Relaxed structures: InGaAsSb

Biaxial strain was applied to InGaAsSb in the (100) plane. Positive strain is tensile. Indices refer to the conventional cell of the ordered crystal (Pmm2). On the tetragonal axes of the simpler crystal in which Ga and In aren't told apart, (100) is of the type {100}. The atoms and the rest of the lattice relaxed, so that the only stress is the imposed one.

InGaAsSb (Pmm2), -1.6% biaxial strain in the (100) plane, relaxed in PBEsol (VASP):
{"group": "Pmm2", "cell": {"a": 4.257, "b": 4.337, "c": 6.027}, "sites": [["As", "1b", 0, 0.5, 0.2304], ["Ga", "1a", 0, 0, 0.018], ["In", "1d", 0.5, 0.5, 0.484], ["Sb", "1c", 0.5, 0, 0.7675]]}

InGaAsSb (Pmm2), -0.8% biaxial strain in the (100) plane, relaxed in PBEsol (VASP):
{"group": "Pmm2", "cell": {"a": 4.292, "b": 4.31, "c": 6.076}, "sites": [["As", "1b", 0, 0.5, 0.2318], ["Ga", "1a", 0, 0, 0.0167], ["In", "1d", 0.5, 0.5, 0.4828], ["Sb", "1c", 0.5, 0, 0.7687]]}

InGaAsSb (Pmm2), +0.8% biaxial strain in the (100) plane, relaxed in PBEsol (VASP):
{"group": "Pmm2", "cell": {"a": 4.265, "b": 4.361, "c": 6.174}, "sites": [["As", "1c", 0.5, 0, 0.7659], ["Ga", "1a", 0, 0, 0.9854], ["In", "1d", 0.5, 0.5, 0.5192], ["Sb", "1b", 0, 0.5, 0.2295]]}

InGaAsSb (Pmm2), +1.6% biaxial strain in the (100) plane, relaxed in PBEsol (VASP):
{"group": "Pmm2", "cell": {"a": 4.244, "b": 4.396, "c": 6.223}, "sites": [["As", "1c", 0.5, 0, 0.765], ["Ga", "1a", 0, 0, 0.9862], ["In", "1d", 0.5, 0.5, 0.52], ["Sb", "1b", 0, 0.5, 0.2287]]}

InGaAsSb (Pmm2), +1.6% biaxial strain in the (100) plane, other dimensions held, relaxed in PBEsol (VASP):
{"group": "Pmm2", "cell": {"a": 4.286, "b": 4.396, "c": 6.223}, "sites": [["As", "1c", 0.5, 0, 0.7656], ["Ga", "1a", 0, 0, 0.9857], ["In", "1d", 0.5, 0.5, 0.5192], ["Sb", "1b", 0, 0.5, 0.2296]]}
